GdY3Sc4O12 (Pm)

This crystal was modelled from GdScO3 (Pnma) by replacing 75% of the Gd by Y in an ordered pattern.

Our DFT code relaxed the cell in PBEsol, with our DFT code's soft PAW datasets, plane waves to 420 eV, Gaussian smearing of 0.02 eV. A copy was also relaxed with the hybrid HSE06 (our DFT code) and the machine-learned potential SevenNet-l3i5+D3(BJ).

Computing times, on virtual CPUs of a shared AMD EPYC server
Method | k-points | One run
PBEsol (our DFT code) | 4×3×4 | 2.1 min on 1 CPU
r2SCAN (our DFT code) | 4×3×4 | 2 min on 1 CPU
SCAN+rVV10 (VASP) | 4×3×4 | not given
HSE06 (our DFT code) | 3×2×3 | 3.2 min on 2 CPUs
SevenNet-l3i5+D3(BJ) | n/a | 1 s on 1 CPU
One run is the wall time to compute the 20-atom cell from scratch, at fixed geometry with those k-points, plus any analysis of its bands, orbitals and charges, which differs between methods. Semilocal runs correct the energies, forces and stresses of HSE06 (our DFT code) for a coarse k-mesh, and a single run's time leaves them out.

PBEsol: Without U the 4f levels lie too near the Fermi level. HSE06: An open 4f shell can settle in one of several states, which need not be the lowest. The HSE06 k-mesh is coarse, which can put its gap about 0.05 eV off. The spins were started parallel, and another order may lie lower.

data_GdY3Sc4O12
_symmetry_space_group_name_H-M 'Pm'
_symmetry_Int_Tables_number 6
_cell_length_a 5.404
_cell_length_b 7.876
_cell_length_c 5.692
_cell_angle_alpha 90
_cell_angle_beta 90.01
_cell_angle_gamma 90
loop_
_atom_site_label
_atom_site_fract_x
_atom_site_fract_y
_atom_site_fract_z
O1 0.3768 0 0.4438
O2 0.6309 0.5 0.5576
O3 0.8697 0.5 0.0564
O4 0.1299 0 0.9484
O5 0.3068 0.3192 0.1953
O6 0.6897 0.1834 0.8072
O7 0.8065 0.1841 0.3032
O8 0.1914 0.3183 0.6937
Sc1 0 0.2508 0.9991
Sc2 0.5004 0.2511 0.4999
Y1 0.5213 0 0.0632
Y2 0.4804 0.5 0.9373
Y3 0.0206 0.5 0.4355
Gd1 0.9811 0 0.5614

Property | PBEsol | HSE06 | SevenNet-l3i5+D3(BJ)
Band gap (eV) | 3.50 | 6.30 | n/a
Formation energy (eV/atom) | −3.626 | −3.707 | −3.627
Spin moment per atom (μB) | 0.35 | 0.35 | n/a
Volume per atom (Å³) | 12.11 | 12.27 | 12.37

In PBEsol the valence edge is mainly O p; the conduction edge is mainly Gd f.

At 0 K, PBEsol finds no imaginary vibration at the zone centre.